Crystal record: Ca3Co2Pt2P4 (P-3m1)

The starting structure is that of Ca3Cu2Zn2P4 (P-3m1), with Zn replaced by Co, and Cu replaced by Pt.

Method
VASP relaxed the atoms and the lattice in PBE, with PBE PAW potentials (P, Ca_pv, Co, Pt), a 520 eV cutoff, Gaussian smearing of 0.1 eV and 8×8×2 k-points along the computed cell's own vectors. The spins are collinear and spin–orbit coupling is left out, so no moment has an orbital part. An atom's moment is the part within a sphere round it, so the atoms' moments needn't add up to the cell's. In a test, a search of spin orders like the one below ended with antiparallel spins for three in four known antiferromagnets, and with parallel ones for seven in eight ferromagnets.

Computing times, on virtual CPUs of a shared Intel Xeon server
Method | k-points | Work | Runs | Total CPU time
PBE (VASP) | 8×8×2 | 1 cell of 11 atoms, relaxed | 5 | 2.5 h
A total includes any relaxation, mostly from another method's geometry, and further runs for band edges, spin states, other properties or references, whose cells and meshes can differ.

The PBE formation energy is against the pure elements, each relaxed by the same method, and has no fitted corrections. In a test on known compounds, such values lay typically 0.05 eV per atom from measured enthalpies, and over 0.18 in one case of ten. It doesn't show whether the crystal is stable against other compounds.

Structure
The crystal is trigonal (P-3m1). Its 11-atom cell in JSON:
{"lattice_angstrom": [[3.9504, 0.0, 0.0], [-1.9752, 3.4212, 0.0], [0.0, 0.0, 15.1119]], "species": ["P", "P", "P", "P", "Ca", "Ca", "Ca", "Co", "Co", "Pt", "Pt"], "fractional": [[0.6667, 0.3333, 0.8555], [0.3333, 0.6667, 0.1445], [0.6667, 0.3333, 0.4141], [0.3333, 0.6667, 0.5859], [0.0, 0.0, 0.2867], [0.0, 0.0, 0.0], [0.0, 0.0, 0.7133], [0.6667, 0.3333, 0.5564], [0.3333, 0.6667, 0.4436], [0.6667, 0.3333, 0.144], [0.3333, 0.6667, 0.856]]}

Spin moments in μB, in the same order of atoms:
PBE: 0.00 0.00 0.00 0.00 0.00 0.00 0.00 0.18 0.18 0.00 0.00

Results
Net spin moment of the 11-atom cell: PBE gives 0.37 μB
Formation energy: PBE gives −0.932 eV/atom
Volume: PBE gives 18.57 Å³ per atom

In PBE the state given has parallel spins, and no gap or one of under 0.1 eV. Its spins started with sizes of 2.5 μB on Co. The crystal was first relaxed from a start with parallel spins, and two other patterns of signs were then tried at that geometry. The first state is the one given. The nearest other had antiparallel spins that cancel, and lay within 1 meV per atom of Co of it, above or below. So small a difference leaves the true order open. The relaxation kept the symmetry of the atoms and their starting spins. Any distortions of under 0.02 Å were then averaged out.